Relaxed structures: Co2AuSn4

In Co2AuSn4, one Co atom in 8 was replaced by Ni or Cu. All runs used one cell of 28 atoms, in which the atoms and the lattice relaxed.

Ni substituting for Co in Co2AuSn4 (R-3m), 1 in 8, relaxed in r2SCAN:
{"group": "R3m", "cell": {"a": 8.34, "c": 26.992}, "sites": [["Au", "3a", 0, 0, 0.0005], ["Au", "9b", 0.0006, 0.5003, 0.9997], ["Co", "3a", 0, 0, 0.9014], ["Co", "9b", 0.0006, 0.5003, 0.901], ["Co", "9b", 0.1669, 0.3338, 0.4322], ["Ni", "3a", 0, 0, 0.0986], ["Sn", "3a", 0, 0, 0.1997], ["Sn", "3a", 0, 0, 0.3909], ["Sn", "3a", 0, 0, 0.6086], ["Sn", "3a", 0, 0, 0.8013], ["Sn", "9b", 0.0008, 0.5004, 0.6089], ["Sn", "9b", 0.0031, 0.5015, 0.3909], ["Sn", "9b", 0.1668, 0.3336, 0.5327], ["Sn", "9b", 0.1678, 0.3356, 0.1344]]}

Ni substituting for Co in Co2AuSn4 (R-3m), 1 in 8, relaxed in PBEsol:
{"group": "R3m", "cell": {"a": 8.293, "c": 26.863}, "sites": [["Au", "3a", 0, 0, 0.9995], ["Au", "9b", 0.1669, 0.3339, 0.3336], ["Co", "3a", 0, 0, 0.0985], ["Co", "9b", 0.0005, 0.5002, 0.9013], ["Co", "9b", 0.167, 0.334, 0.4321], ["Ni", "3a", 0, 0, 0.9015], ["Sn", "3a", 0, 0, 0.1988], ["Sn", "3a", 0, 0, 0.3907], ["Sn", "3a", 0, 0, 0.6098], ["Sn", "3a", 0, 0, 0.8002], ["Sn", "9b", 0.0003, 0.5001, 0.8006], ["Sn", "9b", 0.0023, 0.5012, 0.1991], ["Sn", "9b", 0.1671, 0.3343, 0.7237], ["Sn", "9b", 0.1682, 0.3364, 0.9432]]}

Cu substituting for Co in Co2AuSn4 (R-3m), 1 in 8, relaxed in r2SCAN:
{"group": "R3m", "cell": {"a": 8.373, "c": 26.968}, "sites": [["Au", "3a", 0, 0, 0.999], ["Au", "9b", 0.1674, 0.3349, 0.334], ["Co", "3a", 0, 0, 0.0986], ["Co", "9b", 0.0009, 0.5005, 0.9011], ["Co", "9b", 0.1671, 0.3343, 0.4324], ["Cu", "3a", 0, 0, 0.9024], ["Sn", "3a", 0, 0, 0.1982], ["Sn", "3a", 0, 0, 0.3918], ["Sn", "3a", 0, 0, 0.6093], ["Sn", "3a", 0, 0, 0.7988], ["Sn", "9b", 0.0008, 0.5004, 0.8001], ["Sn", "9b", 0.007, 0.5035, 0.1986], ["Sn", "9b", 0.1677, 0.3355, 0.7244], ["Sn", "9b", 0.1718, 0.3436, 0.9434]]}

Cu substituting for Co in Co2AuSn4 (R-3m), 1 in 8, relaxed in PBEsol:
{"group": "R3m", "cell": {"a": 8.328, "c": 26.831}, "sites": [["Au", "3a", 0, 0, 0.9989], ["Au", "9b", 0.1675, 0.3351, 0.3341], ["Co", "3a", 0, 0, 0.0985], ["Co", "9b", 0.0011, 0.5005, 0.9014], ["Co", "9b", 0.1671, 0.3343, 0.4322], ["Cu", "3a", 0, 0, 0.9023], ["Sn", "3a", 0, 0, 0.1984], ["Sn", "3a", 0, 0, 0.3911], ["Sn", "3a", 0, 0, 0.61], ["Sn", "3a", 0, 0, 0.7987], ["Sn", "9b", 0.0009, 0.5004, 0.8], ["Sn", "9b", 0.007, 0.5035, 0.1987], ["Sn", "9b", 0.1678, 0.3356, 0.7237], ["Sn", "9b", 0.1717, 0.3433, 0.9441]]}
